Pb2ZnMoO6 (I4/m)

This crystal was modelled from Sr2ZnReO6 (I4/m) by replacing Sr by Pb, then replacing Re by Mo.

Structure relaxed by r2SCAN in the program VASP. Also run on that structure: the hybrid HSE06 (VASP). Relaxed separately: PBEsol (Quantum ESPRESSO) and the machine-learned potential MACE-MPA-0.

Computing times, on virtual CPUs of a shared Intel Xeon server
Method | k-points | One run
r2SCAN (VASP) | 8×8×8 | not given
PBEsol (Quantum ESPRESSO) | 8×8×8 | 2 min on 8 CPUs
OFR2 (VASP) | 8×8×8 | not given
HSE06 (VASP) | 5×5×5 | not given
MACE-MPA-0 | n/a | under 1 s on 1 CPU
One run is the wall time to compute the 10-atom cell from scratch, at fixed geometry with those k-points, plus any analysis of its bands, orbitals and charges, which differs between methods.

A machine-learned potential finds that this structure, once disturbed, distorts and gains at least 8 meV per atom. Spin-orbit coupling is left out of the properties listed below, though the crystal holds Pb.

data_Pb2ZnMoO6
_symmetry_space_group_name_H-M 'I4/m'
_symmetry_Int_Tables_number 87
_cell_length_a 5.593
_cell_length_b 5.593
_cell_length_c 8.12
_cell_angle_alpha 90
_cell_angle_beta 90
_cell_angle_gamma 90
loop_
_atom_site_label
_atom_site_fract_x
_atom_site_fract_y
_atom_site_fract_z
O1 0 0 0.2621
O2 0.2164 0.3056 0
Zn1 0 0 0
Pb1 0 0.5 0.25
Mo1 0 0 0.5

Band gap (eV): r2SCAN gives 1.89, HSE06 gives 2.51, PBEsol gives 1.56
Formation energy (eV/atom): r2SCAN gives −1.717, PBEsol gives −1.579
Volume per atom (Å³): r2SCAN gives 12.70, PBEsol gives 12.49, MACE-MPA-0 gives 13.21
Harmonic-mean electron mass (m_e): r2SCAN gives 1.363

In r2SCAN the gap is indirect; the valence edge is mainly O p and Pb s; the conduction edge is mainly Mo d.

At 0 K, MACE-MPA-0 finds it unstable, with imaginary vibration at the zone centre (down to 72i cm⁻¹).